Monoclinic V6CN5 from first principles

This crystal was modelled from Nb6CN5 (P2/m; itself made from NbN by substitution) by replacing Nb by V.

We optimised the atoms and lattice with plane-wave r2SCAN in VASP, keeping the symmetry. For comparison we relaxed it with PBEsol (Quantum ESPRESSO) and the machine-learned potential PET-MAD-S 1.6.

Computing times, on virtual CPUs of a shared Intel Xeon server
Method | k-points | One run
r2SCAN (VASP) | 6×10×4 | not given
PBEsol (Quantum ESPRESSO) | 6×10×4 | 2.2 min on 8 CPUs
SCAN (VASP) | 6×10×4 | not given
PET-MAD-S 1.6 | n/a | under 1 s on 1 CPU
One run is the wall time to compute the 12-atom cell from scratch, at fixed geometry with those k-points, plus any analysis of its bands, orbitals and charges, which differs between methods.

A machine-learned potential finds that this structure, once disturbed, distorts and gains at least 6 meV per atom. The formation energy's elemental references include diamond-cubic C. The density of states is a broadened average over interpolated bands, and can be 20% or more from the value at the Fermi level itself.

data_V6CN5
_symmetry_space_group_name_H-M 'P2/m'
_symmetry_Int_Tables_number 10
_cell_length_a 5.032
_cell_length_b 2.909
_cell_length_c 7.138
_cell_angle_alpha 90
_cell_angle_beta 90.09
_cell_angle_gamma 90
loop_
_atom_site_label
_atom_site_fract_x
_atom_site_fract_y
_atom_site_fract_z
C1 0.5 0.5 0
N1 0.3329 0 0.3359
N2 0.1651 0.5 0.6678
N3 0 0 0
V1 0.6562 0 0.1625
V2 0.1793 0.5 0.1641
V3 0 0 0.5
V4 0.5 0.5 0.5

Formation energy (eV/atom): r2SCAN gives −1.093, PBEsol gives −1.097, PET-MAD-S 1.6 gives −1.096
Volume per atom (Å³): r2SCAN gives 8.71, PBEsol gives 8.50, PET-MAD-S 1.6 gives 8.68
Bulk modulus (GPa): PET-MAD-S 1.6 gives 276
Density of states within 0.4 eV of E_F (states/eV per atom): r2SCAN gives 0.76, PBEsol gives 0.75

It has no band gap in r2SCAN, and the states at the Fermi level are mainly V d.

At 0 K, PET-MAD-S 1.6 finds it unstable, with imaginary vibration at the zone centre (down to 298i cm⁻¹).